Relaxed structures: Zr4CuGa

In Zr4CuGa, a fraction x of the Cu atoms was replaced by Ag. Every composition used one cell of 12 atoms with 2 of these sites, and the atoms and the lattice relaxed.

Zr4CuGa (I422), relaxed in SG4 (VASP):
{"group": "I422", "cell": {"a": 6.807, "c": 4.945}, "sites": [["Cu", "2a", 0, 0, 0], ["Ga", "2b", 0, 0, 0.5], ["Zr", "8j", 0.1548, 0.3452, 0.25]]}

Zr4CuGa (I422), relaxed in HSE06 (our DFT code):
{"group": "I422", "cell": {"a": 6.964, "c": 4.878}, "sites": [["Cu", "2a", 0, 0, 0], ["Ga", "2b", 0, 0, 0.5], ["Zr", "8j", 0.1524, 0.3476, 0.25]]}

Zr4CuGa (I422), relaxed in HISS (our DFT code):
{"group": "I422", "cell": {"a": 6.983, "c": 4.861}, "sites": [["Cu", "2a", 0, 0, 0], ["Ga", "2b", 0, 0, 0.5], ["Zr", "8j", 0.152, 0.348, 0.25]]}

Zr8CuAgGa2 (P422), relaxed in PBEsol (our DFT code):
{"group": "P422", "cell": {"a": 6.813, "c": 5.053}, "sites": [["Ag", "1a", 0, 0, 0], ["Cu", "1d", 0.5, 0.5, 0.5], ["Ga", "1b", 0, 0, 0.5], ["Ga", "1c", 0.5, 0.5, 0], ["Zr", "8p", 0.1574, 0.3504, 0.2558]]}

Zr8CuAgGa2 (P422), relaxed in SG4 (VASP):
{"group": "P422", "cell": {"a": 6.825, "c": 5.062}, "sites": [["Ag", "1a", 0, 0, 0], ["Cu", "1d", 0.5, 0.5, 0.5], ["Ga", "1b", 0, 0, 0.5], ["Ga", "1c", 0.5, 0.5, 0], ["Zr", "8p", 0.1573, 0.3502, 0.2555]]}

Zr8CuAgGa2 (P422), relaxed in HSE06 (our DFT code):
{"group": "P422", "cell": {"a": 6.972, "c": 5.005}, "sites": [["Ag", "1a", 0, 0, 0], ["Cu", "1d", 0.5, 0.5, 0.5], ["Ga", "1b", 0, 0, 0.5], ["Ga", "1c", 0.5, 0.5, 0], ["Zr", "8p", 0.1551, 0.352, 0.2544]]}

Zr8CuAgGa2 (P422), relaxed in HISS (our DFT code):
{"group": "P422", "cell": {"a": 6.987, "c": 4.994}, "sites": [["Ag", "1a", 0, 0, 0], ["Cu", "1d", 0.5, 0.5, 0.5], ["Ga", "1b", 0, 0, 0.5], ["Ga", "1c", 0.5, 0.5, 0], ["Zr", "8p", 0.1548, 0.3523, 0.2539]]}

Zr4AgGa (I422), relaxed in SG4 (VASP):
{"group": "I422", "cell": {"a": 6.86, "c": 5.146}, "sites": [["Ag", "2a", 0, 0, 0], ["Ga", "2b", 0, 0, 0.5], ["Zr", "8j", 0.1522, 0.3478, 0.25]]}
